Relaxed structures: TiSn2S2Se4

In TiSn2S2Se4, one Se atom in 12 (site 1 of 4) was replaced by P, I or Bi. All runs used one cell of 27 atoms, in which the atoms and the lattice relaxed.

TiSn2S2Se4 (Cm), relaxed in r2SCAN+D3(BJ):
{"group": "Cm", "cell": {"a": 13.73, "b": 3.696, "c": 8.941, "beta": 105.78}, "sites": [["S", "2a", 0.1305, 0.5, 0.0244], ["S", "2a", 0.4702, 0.5, 0.7054], ["Se", "2a", 0.0207, 0, 0.2854], ["Se", "2a", 0.1879, 0.5, 0.6448], ["Se", "2a", 0.3091, 0, 0.3625], ["Se", "2a", 0.3728, 0, 0.9815], ["Sn", "2a", 0.1637, 0.5, 0.3346], ["Sn", "2a", 0.3329, 0, 0.6776], ["Ti", "2a", 0.0121, 0, 0.9839]]}

P substituting for Se (site 1 of 4) in TiSn2S2Se4 (Cm), 1 in 12, relaxed in r2SCAN+D3(BJ):
27
Lattice="-6.8271 -5.4681 -0.0668 6.8271 -5.4681 0.0668 -2.4985 0 8.6877" pbc="T T T"
S 1.719 -5.468 0.085
S 1.744 -9.107 0.237
S 1.744 -1.829 0.237
Se -0.439 -7.275 2.417
Se -7.235 -5.468 2.387
Se -0.439 -3.661 2.417
Sn 1.441 -9.104 2.9
Sn 1.441 -1.832 2.9
Se -3.462 -5.468 3.137
Se 3.303 -7.247 3.163
Se 3.303 -3.689 3.163
Sn 1.299 -5.468 3.268
Se -5.907 -7.287 5.5
Se -5.907 -3.649 5.5
Sn -3.982 -5.468 5.845
P 0.998 -5.468 5.774
Sn 2.831 -7.258 5.949
Sn 2.831 -3.679 5.949
S -2.2 -7.331 6.114
S -2.2 -3.605 6.114
S 4.733 -5.468 6.238
Ti -9.138 -5.468 8.441
Se -4.198 -9.112 8.536
Ti -2.252 -7.257 8.549
Se -4.223 -5.468 8.475
Ti -2.252 -3.679 8.549
Se -4.198 -1.825 8.536

P substituting for Se (site 1 of 4) in TiSn2S2Se4 (Cm), 1 in 12, relaxed in rVV10:
27
Lattice="-6.6192 -5.6488 -0.205 6.6192 -5.6488 0.205 -2.248 0 8.8324" pbc="T T T"
S 1.73 -9.408 0.216
S 1.73 -1.89 0.216
Se -7.003 -5.649 2.281
Se -0.41 -7.52 2.449
Se -0.41 -3.778 2.449
Sn -5.126 -7.541 2.785
Sn -5.126 -3.757 2.785
Se -3.166 -5.649 3.124
Se 3.376 -7.478 3.295
Se 3.376 -3.82 3.295
Sn 1.325 -5.649 3.371
Se -5.707 -7.511 5.505
Se -5.707 -3.786 5.505
Sn -3.766 -5.649 5.939
P 0.967 -5.649 5.915
S -1.952 -7.583 6.232
Sn 2.785 -7.506 6.197
Sn 2.785 -3.791 6.197
S -1.952 -3.715 6.232
S 4.74 -5.649 6.5
Ti -8.671 -5.649 8.423
Se -3.982 -5.649 8.625
Se -3.958 -9.403 8.685
Ti -1.987 -7.502 8.672
Ti -1.987 -3.796 8.672
Se -3.958 -1.894 8.685
S -0.534 -5.649 8.861

I substituting for Se (site 1 of 4) in TiSn2S2Se4 (Cm), 1 in 12, relaxed in r2SCAN+D3(BJ):
27
Lattice="-6.9993 -5.5442 -0.0462 6.9993 -5.5442 0.0462 -2.5746 0 8.6764" pbc="T T T"
S 1.746 -5.544 0.144
S 1.743 -9.242 0.244
S 1.743 -1.846 0.244
Se -7.437 -5.544 2.416
Se -0.403 -7.381 2.453
Se -0.403 -3.708 2.453
Sn 1.521 -5.544 2.64
Sn 1.447 -9.25 2.909
Sn 1.447 -1.838 2.909
Se 3.382 -7.384 3.208
Se -3.617 -5.544 3.153
Se 3.382 -3.705 3.208
Se -5.989 -7.396 5.546
Se -5.989 -3.693 5.546
I 0.734 -5.544 5.663
Sn -3.989 -9.163 5.874
Sn -4.093 -5.544 5.875
Sn -3.989 -1.926 5.874
S -2.234 -7.369 6.162
S 4.7 -5.544 6.213
S -2.234 -3.72 6.162
Se -4.29 -9.248 8.491
Se -4.295 -5.544 8.501
Se -4.29 -1.841 8.491
Ti -2.433 -7.44 8.579
Ti -9.344 -5.544 8.565
Ti -2.433 -3.648 8.579

I substituting for Se (site 1 of 4) in TiSn2S2Se4 (Cm), 1 in 12, relaxed in rVV10:
27
Lattice="-6.9303 -5.6671 -0.1215 6.9303 -5.6671 0.1215 -2.4568 0 8.8215" pbc="T T T"
S 1.793 -5.667 0.094
S 1.791 -9.458 0.228
S 1.791 -1.877 0.228
Se -7.408 -5.667 2.328
Se -0.411 -7.521 2.429
Se -0.411 -3.813 2.429
Sn 1.609 -5.667 2.644
Sn 1.417 -9.449 3.049
Sn 1.417 -1.885 3.049
Se -3.535 -5.667 3.233
Se 3.461 -7.584 3.306
Se 3.461 -3.75 3.306
Se -6.006 -7.584 5.641
Se -6.006 -3.75 5.641
I 0.703 -5.667 5.717
Sn -3.917 -9.377 5.977
Sn -4.107 -5.667 6.031
Sn -3.917 -1.957 5.977
S -2.138 -7.527 6.278
S -2.138 -3.808 6.278
S 4.779 -5.667 6.398
Ti -9.08 -5.667 8.597
Se -4.16 -9.462 8.652
Ti -2.222 -7.649 8.673
Se -4.166 -5.667 8.693
Ti -2.222 -3.685 8.673
Se -4.16 -1.872 8.652

Bi substituting for Se (site 1 of 4) in TiSn2S2Se4 (Cm), 1 in 12, relaxed in r2SCAN+D3(BJ):
27
Lattice="-6.9441 -5.5108 0.0484 6.958 -5.5287 -0.0249 -2.6748 -0.0171 8.9429" pbc="T T T"
S 1.682 -9.082 0.259
S 1.64 -1.812 0.323
Sn 1.689 -5.451 2.448
Se -0.408 -3.735 2.487
Se -0.301 -7.209 2.572
Se -7.402 -5.451 2.555
Sn 1.479 -9.17 2.886
Se 3.585 -7.387 2.985
Sn 1.373 -1.818 2.986
Se 3.363 -3.618 3.244
Se -3.632 -5.509 3.404
Se -6.282 -3.71 5.578
Sn -3.403 -1.679 5.613
Se -6.199 -7.308 5.665
Sn -4.284 -5.488 6.116
Sn 2.647 -3.734 6.066
S -2.323 -3.728 6.442
S -2.529 -7.396 6.463
S -2.075 -10.906 6.604
Bi 0.889 -6.775 6.652
Se -4.511 -5.46 8.758
Se -4.459 -1.759 8.819
Se -4.462 -9.226 8.896
Ti -2.781 -7.421 8.865
S -1.016 -5.484 8.939
Ti -2.616 -3.61 8.893
Ti -9.435 -5.434 8.961

Bi substituting for Se (site 1 of 4) in TiSn2S2Se4 (Cm), 1 in 12, relaxed in rVV10:
27
Lattice="-6.9007 -5.6045 -0.0251 6.948 -5.6646 0.0423 -2.5732 -0.0038 9.0831" pbc="T T T"
S 1.708 -9.262 0.216
S 1.668 -1.834 0.302
Sn 1.796 -5.565 2.476
Se -7.378 -5.534 2.499
Se -0.402 -3.83 2.485
Se -0.28 -7.351 2.588
Sn 1.571 -9.357 2.929
Se 3.749 -7.554 3.028
Sn 1.356 -1.859 3.133
Se 3.459 -3.647 3.319
Se -3.521 -5.642 3.446
Se 0.681 -9.424 5.653
Sn -3.315 -1.712 5.668
Se -6.191 -7.465 5.774
Sn -4.24 -5.574 6.245
Sn 2.695 -3.825 6.21
S -2.194 -3.796 6.538
S -2.418 -7.525 6.586
S -1.938 -11.121 6.707
Bi 0.877 -6.947 6.823
Se -4.406 -5.553 8.947
Se -4.358 -1.79 8.93
Se -4.376 -9.413 9.048
Ti -2.696 -7.594 9
S -0.883 -5.563 9.048
Ti -9.252 -5.522 9.006
Ti -2.43 -3.633 9.004
